Relaxed structures: In2AlAsSb2

In In2AlAsSb2 at 2 GPa, every As atom was replaced by N or P. Each began in the structure of In2AlAsSb2, and the atoms and the lattice relaxed at 2 GPa within its symmetry.

In2AlNSb2 (P3m1), at 2 GPa, relaxed in PBEsol (VASP):
{"group": "P3m1", "cell": {"a": 4.076, "c": 10.315}, "sites": [["Al", "1b", "1/3", "2/3", 0.2785], ["In", "1a", 0, 0, 0.0552], ["In", "1c", "2/3", "1/3", 0.6502], ["N", "1b", "1/3", "2/3", 0.0985], ["Sb", "1a", 0, 0, 0.7819], ["Sb", "1c", "2/3", "1/3", 0.3856]]}

In2AlPSb2 (P3m1), at 2 GPa, relaxed in PBEsol (VASP):
{"group": "P3m1", "cell": {"a": 4.324, "c": 10.579}, "sites": [["Al", "1b", "1/3", "2/3", 0.3149], ["In", "1a", 0, 0, 0.0244], ["In", "1c", "2/3", "1/3", 0.6588], ["P", "1b", "1/3", "2/3", 0.0933], ["Sb", "1a", 0, 0, 0.7617], ["Sb", "1c", "2/3", "1/3", 0.3969]]}
